Relaxed structures: BaP2O4H4

One point defect at a time was put into BaP2O4H4: Ba vacancy; H interstitial; Cu interstitial. The perfect cell has 44 atoms. Its lattice was held, and the atoms relaxed.

BaP2O4H4 (Ccce), relaxed in r2SCAN+rVV10:
{"group": "Ccce", "origin": 2, "cell": {"a": 6.259, "b": 15.057, "c": 6.125}, "sites": [["Ba", "4a", 0, 0.25, 0.25], ["H", "16i", 0.1208, 0.0436, 0.6195], ["O", "16i", 0.1497, 0.1543, 0.896], ["P", "8f", 0, 0.102, 0.75]]}

A neutral Ba vacancy in BaP2O4H4 (Ccce), 44-atom cell, relaxed in r2SCAN+D3(BJ):
{"group": "C2", "cell": {"a": 12.543, "b": 12.27, "c": 8.149, "beta": 112.63}, "sites": [["Ba", "2a", 0, 0.2504, 0], ["Ba", "4c", 0.2478, 0.9993, 0.9948], ["H", "4c", 0.0441, 0.5656, 0.4145], ["H", "4c", 0.0658, 0.2983, 0.556], ["H", "4c", 0.0679, 0.0796, 0.4539], ["H", "4c", 0.087, 0.8111, 0.5869], ["H", "4c", 0.1543, 0.4214, 0.4466], ["H", "4c", 0.165, 0.9378, 0.4244], ["H", "4c", 0.21, 0.1876, 0.5865], ["H", "4c", 0.2199, 0.7072, 0.5506], ["O", "4c", 0.0202, 0.4266, 0.8059], ["O", "4c", 0.0358, 0.9447, 0.756], ["O", "4c", 0.1156, 0.0748, 0.2001], ["O", "4c", 0.127, 0.1809, 0.8071], ["O", "4c", 0.1412, 0.6496, 0.7594], ["O", "4c", 0.1552, 0.5548, 0.2362], ["O", "4c", 0.2225, 0.3174, 0.1904], ["O", "4c", 0.2473, 0.8428, 0.2246], ["P", "4c", 0.0747, 0.0079, 0.3207], ["P", "4c", 0.0819, 0.4933, 0.3137], ["P", "4c", 0.1681, 0.2535, 0.6951], ["P", "4c", 0.1828, 0.7453, 0.6865]]}

A neutral Ba vacancy in BaP2O4H4 (Ccce), 44-atom cell, relaxed in rVV10:
{"group": "C2", "cell": {"a": 12.579, "b": 12.35, "c": 8.141, "beta": 112.72}, "sites": [["Ba", "2a", 0, 0.2489, 0], ["Ba", "4c", 0.2483, 0.9997, 0.9954], ["H", "4c", 0.0434, 0.5614, 0.4204], ["H", "4c", 0.0703, 0.0819, 0.4564], ["H", "4c", 0.0747, 0.2968, 0.5539], ["H", "4c", 0.0764, 0.8163, 0.603], ["H", "4c", 0.1565, 0.419, 0.4465], ["H", "4c", 0.1664, 0.9371, 0.4283], ["H", "4c", 0.2015, 0.7126, 0.5371], ["H", "4c", 0.2232, 0.1847, 0.6016], ["O", "4c", 0.0224, 0.4233, 0.8049], ["O", "4c", 0.0354, 0.9464, 0.7548], ["O", "4c", 0.1189, 0.0749, 0.2006], ["O", "4c", 0.1289, 0.1811, 0.8094], ["O", "4c", 0.1358, 0.6495, 0.7608], ["O", "4c", 0.1517, 0.5551, 0.234], ["O", "4c", 0.2248, 0.3174, 0.1942], ["O", "4c", 0.2415, 0.8434, 0.2175], ["P", "4c", 0.0773, 0.0091, 0.3243], ["P", "4c", 0.0808, 0.4909, 0.3154], ["P", "4c", 0.174, 0.2528, 0.6979], ["P", "4c", 0.175, 0.7473, 0.6859]]}

A neutral Ba vacancy in BaP2O4H4 (Ccce), 44-atom cell, relaxed in r2SCAN+rVV10:
{"group": "C2", "cell": {"a": 12.518, "b": 12.249, "c": 8.153, "beta": 112.57}, "sites": [["Ba", "2a", 0, 0.2505, 0], ["Ba", "4c", 0.2476, 0.9993, 0.9949], ["H", "4c", 0.044, 0.566, 0.4145], ["H", "4c", 0.0656, 0.2987, 0.5564], ["H", "4c", 0.0675, 0.0802, 0.4533], ["H", "4c", 0.0874, 0.8115, 0.5868], ["H", "4c", 0.154, 0.4208, 0.4463], ["H", "4c", 0.1655, 0.938, 0.425], ["H", "4c", 0.2096, 0.1872, 0.586], ["H", "4c", 0.2211, 0.707, 0.5517], ["O", "4c", 0.0207, 0.4267, 0.8064], ["O", "4c", 0.0357, 0.9443, 0.756], ["O", "4c", 0.1158, 0.0748, 0.1997], ["O", "4c", 0.1266, 0.1807, 0.8074], ["O", "4c", 0.1412, 0.6496, 0.7597], ["O", "4c", 0.1556, 0.5548, 0.2364], ["O", "4c", 0.2221, 0.3176, 0.1894], ["O", "4c", 0.2467, 0.8425, 0.2241], ["P", "4c", 0.0748, 0.0079, 0.3206], ["P", "4c", 0.0818, 0.4933, 0.3135], ["P", "4c", 0.1682, 0.2534, 0.6955], ["P", "4c", 0.1832, 0.7454, 0.6871]]}

A neutral H interstitial in BaP2O4H4 (Ccce), 44-atom cell, spin-polarized, relaxed in r2SCAN+D3(BJ):
45
Lattice="3.1357 -7.5214 0 6.2714 0 6.1351 -6.2714 0 6.1351" pbc="T T T"
O 2.177 -6.094 0.82
O 0.855 -1.312 0.917
H 0.901 -4.416 2.287
P 0.046 -5.258 3.026
P 3.027 -2.474 3.032
Ba 3.134 -7.449 3.061
O 2.274 -1.285 3.662
H -0.71 -4.341 3.784
H -2.338 -3.042 3.867
O 0.88 -6.098 3.972
H 5.512 -4.477 3.987
H 3.31 -3.284 4.246
O -2.161 -6.004 5.24
H 0.844 -2.904 5.17
O 5.363 -1.513 5.222
O 4.021 -6.087 5.283
O -0.966 -1.373 5.286
H 2.216 -4.531 5.376
Ba 3.132 -0.025 6.041
P -3.144 -5.258 6.126
P 0.042 -2.18 6.077
Ba -0.037 -7.476 6.164
P 3.061 -5.318 6.165
P 6.284 -2.22 6.203
H -0.631 -3.191 6.79
H 3.783 -4.37 6.914
H -2.436 -4.389 6.973
H 5.521 -3.078 7.014
O 0.952 -1.424 7.024
O 2.189 -6.129 7.11
H -3.369 -2.259 7.703
O 5.385 -6.001 8.224
O -0.921 -5.982 8.288
O 4.055 -1.388 8.292
H 2.393 -3.079 8.434
H 0.728 -4.281 8.506
O -1.636 -2.135 8.992
Ba 3.259 -7.412 9.202
P 0.009 -5.25 9.232
P 3.151 -2.183 9.209
H -1.279 -2.157 9.919
O 0.981 -6.089 10.041
O 2.214 -1.411 10.118
H 2.389 -4.377 11.449
H 0.829 -3.11 11.617

A neutral H interstitial in BaP2O4H4 (Ccce), 44-atom cell, spin-polarized, relaxed in rVV10:
45
Lattice="3.1448 -7.509 0 6.2896 0 6.1752 -6.2896 0 6.1752" pbc="T T T"
O 2.181 -6.065 0.847
O 0.873 -1.321 0.926
H 0.91 -4.355 2.296
P 0.052 -5.208 3.044
P 3.021 -2.501 3.011
Ba 3.145 -7.446 3.087
O 2.262 -1.333 3.72
H -0.721 -4.293 3.81
H -2.352 -3.08 3.9
O 0.908 -6.047 4.004
H 5.511 -4.452 4.011
H 3.323 -3.396 4.172
H 0.835 -2.957 5.227
O 4.048 -6.064 5.312
O -2.169 -5.964 5.261
O 5.359 -1.522 5.265
O -0.982 -1.394 5.315
H 2.244 -4.466 5.418
P 0.033 -2.208 6.13
Ba 3.144 -0.026 6.09
Ba -0.035 -7.441 6.181
P 3.085 -5.276 6.211
P -3.155 -5.215 6.175
P 6.302 -2.24 6.247
H -0.656 -3.204 6.87
H -2.427 -4.348 7.028
H 3.829 -4.339 6.975
H 5.54 -3.105 7.072
O 0.963 -1.434 7.076
O 2.189 -6.094 7.162
H -3.365 -2.212 7.718
O -0.93 -5.98 8.34
O 5.401 -5.975 8.276
O 4.078 -1.411 8.346
H 2.383 -3.106 8.486
H 0.732 -4.255 8.557
O -1.629 -2.136 9.031
Ba 3.263 -7.397 9.261
P 0.006 -5.227 9.295
P 3.154 -2.212 9.272
H -1.281 -2.178 9.973
O 0.992 -6.068 10.124
O 2.207 -1.422 10.19
H 2.379 -4.325 11.544
H 0.83 -3.132 11.681

A neutral H interstitial in BaP2O4H4 (Ccce), 44-atom cell, spin-polarized, relaxed in r2SCAN+rVV10:
45
Lattice="3.1296 -7.5287 0 6.2592 0 6.1247 -6.2592 0 6.1247" pbc="T T T"
O 2.17 -6.102 0.821
O 0.852 -1.311 0.921
H 0.902 -4.426 2.287
P 0.044 -5.269 3.025
P 3.022 -2.477 3.031
Ba 3.125 -7.453 3.058
O 2.275 -1.275 3.647
H -0.715 -4.352 3.784
H -2.329 -3.04 3.864
O 0.874 -6.113 3.972
H 5.5 -4.48 3.989
H 3.311 -3.271 4.257
H 0.854 -2.892 5.147
O -2.153 -6.017 5.233
O 5.358 -1.502 5.205
O 4.014 -6.096 5.274
O -0.967 -1.371 5.278
H 2.207 -4.537 5.364
Ba 3.127 -0.024 6.03
P -3.137 -5.267 6.116
P 0.047 -2.18 6.062
Ba -0.038 -7.489 6.163
P 3.052 -5.326 6.156
P 6.271 -2.216 6.189
H -0.62 -3.202 6.769
H 3.774 -4.378 6.909
H -2.428 -4.395 6.963
H 5.5 -3.076 6.995
O 0.953 -1.423 7.014
O 2.178 -6.138 7.099
H -3.373 -2.29 7.687
O 5.372 -6.012 8.208
O -0.928 -5.985 8.276
O 4.048 -1.383 8.277
H 2.387 -3.078 8.418
H 0.726 -4.284 8.491
O -1.629 -2.142 8.966
Ba 3.251 -7.419 9.186
P 0.006 -5.255 9.219
P 3.145 -2.18 9.195
H -1.267 -2.157 9.893
O 0.98 -6.097 10.024
O 2.207 -1.408 10.105
H 2.385 -4.388 11.423
H 0.831 -3.108 11.593

A neutral Cu interstitial in BaP2O4H4 (Ccce), 44-atom cell, spin-polarized, relaxed in r2SCAN+D3(BJ):
45
Lattice="3.1357 -7.5214 0 6.2714 0 6.1351 -6.2714 0 6.1351" pbc="T T T"
O 0.942 -1.602 0.832
O 2.194 -6.109 0.988
H 2.468 -3.137 2.3
H 0.979 -4.465 2.61
Ba -0.01 -0.248 3.035
P 3.19 -2.257 3.128
P 0.162 -5.405 3.256
H 5.4 -4.426 3.759
H 3.963 -3.132 3.912
O 0.996 -6.435 3.974
H -2.568 -2.947 4.003
O 2.218 -1.53 4.031
H -0.552 -4.642 4.194
H 2.183 -4.618 4.9
O 4.014 -6.134 5.127
O 5.319 -1.357 5.211
O -2.218 -6.094 5.324
O -0.937 -1.568 5.294
H 0.845 -3.124 5.553
P 2.966 -5.311 5.841
P 6.233 -2.255 6.016
Ba 6.246 -7.503 6.148
P -3.145 -5.316 6.231
Ba -3.175 -0.116 6.17
P 0.02 -2.229 6.26
H 3.59 -4.167 6.5
H 5.427 -3.161 6.808
O 2.09 -6.011 6.854
H -2.384 -4.436 7.024
H -0.703 -3.086 7.109
O 0.894 -1.323 7.098
Cu 4.442 -4.279 7.993
O -0.99 -6.21 8.321
H 0.671 -4.513 8.328
O 3.887 -1.381 8.327
O 5.456 -6.001 8.364
O -2.173 -1.424 8.386
H 2.18 -3.07 8.543
Ba 3.076 -7.362 9.202
P -0.089 -5.343 9.172
P 2.957 -2.143 9.259
O 0.854 -6.04 10.131
O 2.03 -1.269 10.096
H 0.657 -3.118 11.28
H 2.358 -4.433 11.58

A neutral Cu interstitial in BaP2O4H4 (Ccce), 44-atom cell, spin-polarized, relaxed in rVV10:
45
Lattice="3.1448 -7.509 0 6.2896 0 6.1752 -6.2896 0 6.1752" pbc="T T T"
O 0.959 -1.603 0.828
O 2.196 -6.107 0.992
H 2.454 -3.148 2.297
H 1.024 -4.466 2.61
Ba -0.004 -0.265 3.048
P 3.198 -2.277 3.136
P 0.19 -5.393 3.277
H 5.406 -4.388 3.812
H 3.978 -3.167 3.915
O 1.027 -6.44 4.007
H -2.596 -2.96 4.071
O 2.222 -1.543 4.064
H -0.511 -4.611 4.229
H 2.188 -4.583 4.933
O 4.023 -6.142 5.15
O 5.33 -1.359 5.218
O -2.212 -6.04 5.339
O -0.963 -1.584 5.317
H 0.841 -3.153 5.562
P 2.974 -5.293 5.875
P 6.27 -2.265 6.023
Ba 6.257 -7.497 6.19
Ba -3.187 -0.097 6.217
P -3.163 -5.278 6.27
P 0.006 -2.264 6.29
H 3.636 -4.183 6.552
H 5.472 -3.196 6.811
O 2.082 -5.988 6.908
H -2.407 -4.391 7.08
H -0.727 -3.136 7.136
O 0.894 -1.358 7.153
Cu 4.472 -4.141 8.132
O -1.006 -6.174 8.377
O 5.47 -5.993 8.429
H 0.671 -4.461 8.399
O -2.174 -1.432 8.422
O 3.89 -1.413 8.384
H 2.146 -3.095 8.639
Ba 3.082 -7.331 9.246
P -0.095 -5.303 9.247
P 2.942 -2.16 9.345
O 0.865 -6.013 10.211
O 2.016 -1.25 10.179
H 0.7 -3.114 11.313
H 2.334 -4.395 11.662

A neutral Cu interstitial in BaP2O4H4 (Ccce), 44-atom cell, spin-polarized, relaxed in r2SCAN+rVV10:
45
Lattice="3.1296 -7.5287 0 6.2592 0 6.1247 -6.2592 0 6.1247" pbc="T T T"
O 0.943 -1.603 0.831
O 2.189 -6.121 0.991
H 2.462 -3.134 2.293
H 0.982 -4.475 2.604
Ba -0.008 -0.252 3.029
P 3.186 -2.255 3.125
P 0.164 -5.416 3.253
H 5.386 -4.431 3.756
H 3.958 -3.132 3.91
O 0.996 -6.451 3.967
H -2.565 -2.949 4
O 2.214 -1.526 4.028
H -0.548 -4.652 4.193
H 2.176 -4.628 4.88
O 4.009 -6.143 5.117
O 5.308 -1.351 5.2
O -2.209 -6.105 5.317
O -0.937 -1.565 5.286
H 0.849 -3.122 5.543
P 2.96 -5.318 5.826
P 6.22 -2.254 6.003
Ba 6.234 -7.509 6.139
P -3.138 -5.325 6.223
Ba -3.168 -0.116 6.162
P 0.021 -2.227 6.251
H 3.579 -4.164 6.481
O 2.084 -6.015 6.842
H 5.413 -3.162 6.795
H -2.377 -4.442 7.016
H -0.702 -3.087 7.101
O 0.894 -1.319 7.09
Cu 4.429 -4.297 7.97
O -0.991 -6.22 8.308
H 0.67 -4.521 8.311
O 3.881 -1.385 8.311
O 5.444 -6.012 8.35
O -2.165 -1.419 8.374
H 2.166 -3.068 8.529
Ba 3.07 -7.363 9.185
P -0.091 -5.35 9.158
P 2.948 -2.142 9.245
O 0.853 -6.048 10.117
O 2.024 -1.263 10.081
H 0.656 -3.117 11.253
H 2.352 -4.443 11.558
